Relaxed structures: RuN2

In RuN2, a fraction x of the N atoms was replaced by P. Every composition used one cell of 6 atoms with 4 of these sites, and the atoms and the lattice relaxed.

RuN2 (Pnnm), relaxed in OFR2 (VASP):
{"group": "Pnnm", "cell": {"a": 4.073, "b": 4.885, "c": 2.69}, "sites": [["N", "4g", 0.1243, 0.406, 0], ["Ru", "2a", 0, 0, 0]]}

Ru2PN3 (Pm), relaxed in PBEsol (GPAW):
{"group": "Pm", "cell": {"a": 4.268, "b": 2.747, "c": 5.201, "beta": 93.2}, "sites": [["N", "1a", 0.1537, 0, 0.6265], ["N", "1b", 0.3817, 0.5, 0.0673], ["N", "1b", 0.6164, 0.5, 0.9076], ["P", "1a", 0.8687, 0, 0.3931], ["Ru", "1a", 0.0112, 0, 0.9924], ["Ru", "1b", 0.4682, 0.5, 0.513]]}

Ru2PN3 (Pm), relaxed in OFR2 (VASP):
{"group": "Pm", "cell": {"a": 4.292, "b": 2.761, "c": 5.213, "beta": 92.69}, "sites": [["N", "1a", 0.1549, 0, 0.6219], ["N", "1b", 0.3773, 0.5, 0.0725], ["N", "1b", 0.6162, 0.5, 0.907], ["P", "1a", 0.8695, 0, 0.3924], ["Ru", "1a", 0.0088, 0, 0.9913], ["Ru", "1b", 0.4733, 0.5, 0.5149]]}

RuPN (Pmn21), relaxed in PBEsol (GPAW):
{"group": "Pmn2_1", "cell": {"a": 2.77, "b": 4.54, "c": 5.389}, "sites": [["N", "2a", 0, 0.9057, 0.3929], ["P", "2a", 0, 0.625, 0.6073], ["Ru", "2a", 0, 0.7799, 0.9998]]}

RuPN (Pmn21), relaxed in OFR2 (VASP):
{"group": "Pmn2_1", "cell": {"a": 2.789, "b": 4.546, "c": 5.413}, "sites": [["N", "2a", 0, 0.9055, 0.3936], ["P", "2a", 0, 0.6246, 0.6072], ["Ru", "2a", 0, 0.7784, 0.9992]]}

Ru2P3N (Pm), relaxed in PBEsol (GPAW):
{"group": "Pm", "cell": {"a": 4.799, "b": 2.834, "c": 5.685, "beta": 92.05}, "sites": [["N", "1a", 0.8512, 0, 0.5987], ["P", "1a", 0.1292, 0, 0.3917], ["P", "1b", 0.3389, 0.5, 0.8727], ["P", "1b", 0.661, 0.5, 0.1353], ["Ru", "1a", 0.9907, 0, 0.9897], ["Ru", "1b", 0.529, 0.5, 0.512]]}

Ru2P3N (Pm), relaxed in OFR2 (VASP):
{"group": "Pm", "cell": {"a": 4.806, "b": 2.855, "c": 5.706, "beta": 91.68}, "sites": [["N", "1a", 0.8496, 0, 0.5983], ["P", "1a", 0.1304, 0, 0.3919], ["P", "1b", 0.3397, 0.5, 0.8739], ["P", "1b", 0.6613, 0.5, 0.1332], ["Ru", "1a", 0.992, 0, 0.9917], ["Ru", "1b", 0.527, 0.5, 0.511]]}

RuP2 (Pnnm), relaxed in r2SCAN (VASP):
{"group": "Pnnm", "cell": {"a": 5.111, "b": 5.899, "c": 2.897}, "sites": [["P", "4g", 0.1625, 0.3738, 0], ["Ru", "2a", 0, 0, 0]]}

RuP2 (Pnnm), relaxed in OFR2 (VASP):
{"group": "Pnnm", "cell": {"a": 5.111, "b": 5.892, "c": 2.888}, "sites": [["P", "4g", 0.163, 0.3728, 0], ["Ru", "2a", 0, 0, 0]]}
